Relaxed structures: HfIrCoAl

Films of HfIrCoAl with (110) faces were cut to different thicknesses. Each has the bulk's composition, and bare surfaces. The in-plane lattice was held at the bulk's, and all atoms relaxed.

The (110) surface of HfIrCoAl (F-43m), 4.3 Å film, spin-polarized, relaxed in PBEsol:
8
Lattice="6.1479 0 0 0 4.3472 0 0 0 15.1736" pbc="T T F"
Hf 3.045 2.174 6.405
Ir 1.369 0 6.631
Al 6.123 2.174 6.551
Co 4.833 0 6.715
Co 1.759 2.174 8.458
Ir 4.443 2.174 8.543
Al 3.049 0 8.623
Hf 6.119 0 8.769

The (110) surface of HfIrCoAl (F-43m), 6.5 Å film, spin-polarized, relaxed in PBEsol:
12
Lattice="6.1479 0 0 0 4.3472 0 0 0 17.3472" pbc="T T F"
Hf 3.076 2.174 6.443
Al 0.006 2.174 6.462
Ir 1.485 0 6.609
Co 4.673 0 6.69
Al 3.04 0 8.674
Hf 6.137 0 8.674
Co 1.619 2.174 8.674
Ir 4.537 2.174 8.674
Ir 1.485 0 10.738
Co 4.673 0 10.658
Al 0.006 2.174 10.885
Hf 3.076 2.174 10.904

The (110) surface of HfIrCoAl (F-43m), 8.7 Å film, spin-polarized, relaxed in PBEsol:
16
Lattice="6.1479 0 0 0 4.3472 0 0 0 19.5209" pbc="T T F"
Hf 3.07 2.174 6.437
Al 0.002 2.174 6.453
Ir 1.457 0 6.625
Co 4.707 0 6.704
Al 3.055 0 8.619
Ir 4.586 2.174 8.633
Hf 6.146 0 8.718
Co 1.568 2.174 8.657
Hf 3.072 2.174 10.802
Ir 1.512 0 10.888
Co 4.642 0 10.864
Al 6.129 2.174 10.902
Co 1.633 2.174 12.817
Ir 4.531 2.174 12.896
Al 3.076 0 13.068
Hf 6.144 0 13.083
